Relaxed structures: MgAu2F8

In MgAu2F8, one F atom in 32 (site 1 of 4) was replaced by Cl or Br. All runs used one cell of 44 atoms, in which the atoms and the lattice relaxed.

MgAu2F8 (P21/c), relaxed in r2SCAN+D3(BJ):
{"group": "P2_1/c", "cell": {"a": 5.469, "b": 5.458, "c": 10.601, "beta": 109.56}, "sites": [["Au", "4e", 0.3716, 0.1984, 0.3393], ["F", "4e", 0.072, 0.088, 0.1927], ["F", "4e", 0.1683, 0.2032, 0.4603], ["F", "4e", 0.3239, 0.6895, 0.5176], ["F", "4e", 0.4291, 0.6896, 0.2774], ["Mg", "2a", 0, 0, 0]]}

Cl substituting for F (site 1 of 4) in MgAu2F8 (P21/c), 1 in 32, relaxed in r2SCAN:
44
Lattice="-5.5025 5.5401 0.064 -5.5653 -5.6005 -0.095 1.9507 0.1501 10.3039" pbc="T T T"
Mg -5.562 -5.526 -0.093
Mg -5.499 -0.008 0.013
F -3.834 1.089 0.221
F -6.693 -3.975 0.347
F -9.333 1.053 0.287
F -6.617 1.564 0.548
Au -2.651 1.602 1.666
Au -8.166 1.57 1.753
F -5.718 -0.596 1.923
F -0.301 -0.514 1.896
F -8.722 -1.191 2.182
F -3.09 -1.104 2.308
F -4.176 -3.949 2.848
F -4.131 1.612 2.865
F -1.486 2.097 3.139
F -7.068 2.103 3.269
Au -4.643 -1.2 3.409
Au -4.69 4.354 3.402
F -6.249 -1.304 4.525
F -0.745 -1.205 4.528
F -3.52 3.673 4.793
F -3.534 -1.785 4.889
Mg -1.765 2.674 4.991
Mg -7.302 2.778 5.195
F -5.627 -3.878 5.306
F -5.596 1.735 5.425
F -8.396 1.217 5.71
F -2.876 1.157 5.655
Au -4.467 -4.281 6.814
Au -4.418 1.219 6.88
F -2.125 -2.091 7.062
Cl -2.333 3.756 7.217
F -5.101 4.08 7.251
F -4.948 -1.534 7.514
F -0.435 1.314 8.035
F -5.905 1.272 8.066
F -3.353 -4.696 8.35
F -3.305 0.696 8.383
Au -0.977 -1.446 8.495
Au -6.423 -1.444 8.728
F -2.413 -1.427 9.826
F 0.266 -0.834 9.872
F -2.376 4.214 10.07
F -5.158 -0.959 10.165

Cl substituting for F (site 1 of 4) in MgAu2F8 (P21/c), 1 in 32, relaxed in PBEsol:
44
Lattice="-5.5477 5.7797 0.0784 -5.5217 -5.7547 -0.0548 1.8988 0.1137 10.4778" pbc="T T T"
Mg -5.526 -5.68 -0.052
Mg -5.52 0.013 0.039
F -9.326 1.066 0.45
F -3.835 1.07 0.353
F -6.645 -4.181 0.599
F -6.617 1.528 0.789
F -5.703 -0.868 1.85
Au -2.673 1.49 1.837
F -5.833 5.011 1.9
Au -8.19 1.52 1.952
F -8.733 -1.408 2.135
F -3.068 -1.342 2.266
F -4.174 -4.26 3.002
F -4.177 1.454 3.004
F -1.531 1.908 3.346
Au -4.719 4.363 3.345
Au -4.625 -1.393 3.36
F -7.112 2.021 3.486
F -6.237 -1.434 4.465
F -0.708 -1.359 4.478
F -3.557 3.724 4.758
F -3.521 -1.881 4.873
Mg -1.806 2.757 5.105
Mg -7.343 2.939 5.32
F -5.617 -3.875 5.572
F -5.627 1.947 5.68
F -2.92 1.342 5.966
F -8.456 1.451 6.019
Au -4.482 -4.244 7.099
F -2.118 -1.959 7.085
Cl -7.894 -1.547 7.057
Au -4.472 1.476 7.163
F -5.118 4.457 7.4
F -4.976 -1.329 7.571
F -5.968 1.578 8.331
F -0.498 1.562 8.27
F -3.382 -4.658 8.64
Au -1.011 -1.35 8.558
Au -6.485 -1.287 8.742
F -3.376 0.977 8.679
F -2.501 -1.386 9.82
F 0.177 -0.789 9.992
F -2.507 4.458 10.006
F -5.247 -0.943 10.241

Cl substituting for F (site 1 of 4) in MgAu2F8 (P21/c), 1 in 32, relaxed in r2SCAN+D3(BJ):
44
Lattice="-5.4757 5.4441 0.0558 -5.5469 -5.5118 -0.1042 1.9594 0.1515 10.1945" pbc="T T T"
Mg -5.541 -5.441 -0.102
Mg -5.471 -0.005 0.005
F -9.286 1.051 0.22
F -3.807 1.088 0.173
F -6.657 -3.871 0.269
F -6.577 1.59 0.462
Au -2.625 1.632 1.606
Au -8.119 1.596 1.675
F -5.712 -0.499 1.935
F -0.314 -0.436 1.907
F -8.678 -1.105 2.182
F -3.085 -1.025 2.299
F -4.149 -3.822 2.784
F -4.098 1.655 2.813
F -7 -3.36 2.959
F -7.014 2.137 3.181
Au -4.632 -1.124 3.408
Au -4.67 4.34 3.403
F -6.228 -1.232 4.536
F -0.755 -1.134 4.531
F -3.501 3.652 4.788
F -3.525 -1.741 4.874
Mg -1.751 2.64 4.933
Mg -7.263 2.723 5.126
F -5.597 -3.848 5.187
F -5.561 1.667 5.306
F -2.848 1.087 5.52
F -8.342 1.136 5.571
Au -4.434 -4.269 6.688
Au -4.384 1.131 6.752
F -2.124 -2.123 7.015
Cl -2.329 3.583 7.202
F -5.077 3.941 7.173
F -4.922 -1.582 7.444
F -5.868 1.176 7.941
F -0.416 1.226 7.922
F -3.315 -4.684 8.218
F -3.265 0.599 8.248
Au -0.967 -1.477 8.438
Au -6.386 -1.48 8.67
F -2.39 -1.446 9.781
F 0.281 -0.853 9.803
F -2.348 4.102 10.03
F -5.122 -0.948 10.089

Cl substituting for F (site 1 of 4) in MgAu2F8 (P21/c), 1 in 32, relaxed in HSE06 (doubtful: it relaxed to a cell whose proportions differ from the given one's by over 8%):
44
Lattice="-5.5457 6.0311 0.0749 -5.5611 -6.0499 -0.0573 1.9113 0.127 10.5033" pbc="T T T"
Mg -5.565 -5.977 -0.05
Mg -5.535 -0.013 0.035
F -3.857 1.03 0.406
F -9.375 1.023 0.506
F -6.711 -4.524 0.65
F -6.662 1.463 0.835
F -5.665 -0.931 1.831
Au -2.705 1.494 1.872
F -5.781 5.215 1.894
Au -8.237 1.523 1.981
F -8.754 -1.502 2.144
F -3.062 -1.382 2.288
F -4.22 -4.454 3.011
F -4.208 1.492 3.015
Au -4.627 -1.513 3.335
Au -4.704 4.507 3.327
F -1.594 1.961 3.379
F -7.183 2.079 3.502
F -6.259 -1.654 4.384
F -0.707 -1.547 4.435
F -3.553 3.818 4.711
F -3.536 -2.051 4.829
Mg -1.8 2.877 5.107
Mg -7.359 3.045 5.33
F -5.653 -4.005 5.641
F -5.64 2.085 5.747
F -2.926 1.515 6.035
F -8.481 1.592 6.087
Cl -7.869 -1.616 7.036
Au -4.521 -4.43 7.145
F -2.073 -2.04 7.089
Au -4.492 1.567 7.207
F -5.102 4.653 7.399
F -4.982 -1.385 7.572
F -5.992 1.618 8.349
F -0.496 1.617 8.294
Au -0.988 -1.379 8.545
F -3.45 -4.907 8.676
Au -6.48 -1.315 8.73
F -3.428 1.013 8.714
F -2.479 -1.363 9.793
F -8.023 -1.28 9.926
F 0.203 -0.778 9.949
F -5.241 -0.938 10.21

Br substituting for F (site 1 of 4) in MgAu2F8 (P21/c), 1 in 32, relaxed in r2SCAN:
44
Lattice="-5.4937 5.5551 0.0839 -5.5978 -5.6554 -0.1347 1.9753 0.2087 10.3685" pbc="T T T"
Mg -5.494 -0.022 0.014
F -3.855 1.11 0.223
F -6.747 -4.03 0.305
F -9.348 1.046 0.308
F -6.631 1.54 0.574
Au -2.664 1.594 1.67
Au -8.179 1.545 1.781
F -5.695 -0.618 1.924
F -0.292 -0.504 1.885
F -8.726 -1.235 2.175
F -3.067 -1.1 2.342
F -4.198 -3.994 2.855
F -4.138 1.601 2.878
F -1.483 2.055 3.142
F -7.086 2.068 3.305
Au -4.638 -1.232 3.414
Au -4.68 4.353 3.407
F -6.265 -1.387 4.494
F -0.761 -1.227 4.491
F -3.518 3.641 4.793
F -3.548 -1.811 4.909
Mg -1.751 2.637 4.982
Mg -7.295 2.792 5.236
F -5.649 -3.945 5.313
F -5.596 1.736 5.474
F -2.873 1.146 5.696
F -8.398 1.251 5.772
Au -4.486 -4.251 6.845
Au -4.411 1.235 6.93
F -2.147 -2.055 7.094
F -5.162 4.166 7.188
Br -2.385 3.889 7.28
F -4.923 -1.513 7.588
F -5.89 1.325 8.122
F -0.432 1.4 8.091
F -3.368 -4.578 8.401
F -3.296 0.727 8.438
Au -0.969 -1.384 8.491
Au -6.389 -1.407 8.816
F 0.322 -0.76 9.825
F -2.342 -1.363 9.885
Mg -3.609 -5.343 10.231
F -2.31 4.329 10.2
F -5.094 -0.941 10.255

Br substituting for F (site 1 of 4) in MgAu2F8 (P21/c), 1 in 32, relaxed in PBEsol:
44
Lattice="-5.5784 5.854 0.1021 -5.5103 -5.789 -0.0804 1.9037 0.1503 10.5449" pbc="T T T"
Mg -5.515 -5.694 -0.079
Mg -5.529 0.039 0.048
F -3.852 1.108 0.36
F -9.334 1.1 0.49
F -6.643 -4.214 0.596
F -6.621 1.543 0.854
F -5.666 -0.899 1.833
Au -2.686 1.48 1.852
F -5.853 5.068 1.91
Au -8.206 1.548 2.002
F -8.75 -1.442 2.092
F -3.025 -1.345 2.281
F -4.169 -4.303 3.015
F -4.19 1.44 3.018
Au -4.737 4.386 3.339
Au -4.6 -1.421 3.35
F -1.537 1.842 3.371
F -7.143 2.053 3.548
F -6.232 -1.499 4.424
F -0.681 -1.383 4.466
F -3.567 3.715 4.735
F -3.51 -1.893 4.879
Mg -1.815 2.725 5.097
Mg -7.36 3.026 5.375
F -5.618 -3.886 5.611
F -5.651 2.029 5.756
F -2.95 1.375 6.03
F -8.488 1.569 6.103
Br -7.935 -1.385 7.011
F -2.124 -1.911 7.113
Au -4.487 -4.194 7.157
Au -4.492 1.562 7.239
F -5.176 4.6 7.437
F -4.943 -1.253 7.675
F -0.521 1.655 8.342
F -5.977 1.713 8.415
Au -1.025 -1.282 8.586
F -3.387 -4.567 8.709
Au -6.472 -1.193 8.821
F -3.398 1.068 8.76
F -2.503 -1.313 9.862
F 0.171 -0.708 10.012
F -2.535 4.602 10.076
F -5.241 -0.879 10.351

Br substituting for F (site 1 of 4) in MgAu2F8 (P21/c), 1 in 32, relaxed in r2SCAN+D3(BJ):
44
Lattice="-5.4607 5.4464 0.0758 -5.5851 -5.565 -0.1448 1.985 0.2124 10.2619" pbc="T T T"
Mg -5.464 -0.023 0.008
F -6.718 -3.927 0.227
F -9.301 1.036 0.241
F -3.828 1.104 0.179
F -6.592 1.561 0.484
Au -2.637 1.621 1.614
Au -8.13 1.561 1.701
F -5.693 -0.521 1.937
F -0.307 -0.425 1.895
F -8.681 -1.156 2.18
F -3.069 -1.028 2.332
F -4.175 -3.865 2.792
F -4.101 1.64 2.833
F -7.032 -3.457 2.924
F -7.028 2.088 3.216
Au -4.633 -1.157 3.415
Au -4.658 4.331 3.408
F -6.249 -1.315 4.51
F -0.779 -1.152 4.487
F -3.497 3.613 4.79
F -3.543 -1.771 4.895
Mg -1.734 2.601 4.926
F -5.622 -3.923 5.192
Mg -7.252 2.724 5.166
F -5.558 1.653 5.352
F -2.839 1.068 5.565
F -8.337 1.154 5.633
Au -4.455 -4.239 6.718
Au -4.374 1.138 6.803
F -2.149 -2.083 7.048
F -5.136 4.012 7.102
Br -2.385 3.713 7.277
F -4.901 -1.56 7.514
F -5.851 1.22 7.997
F -0.41 1.31 7.976
F -3.33 -4.551 8.271
F -3.253 0.626 8.307
Au -0.956 -1.416 8.433
Au -6.35 -1.446 8.761
F -2.311 -1.381 9.843
F 0.346 -0.785 9.752
Mg -3.583 -5.254 10.114
F -5.052 -0.932 10.18
F -2.271 4.208 10.17
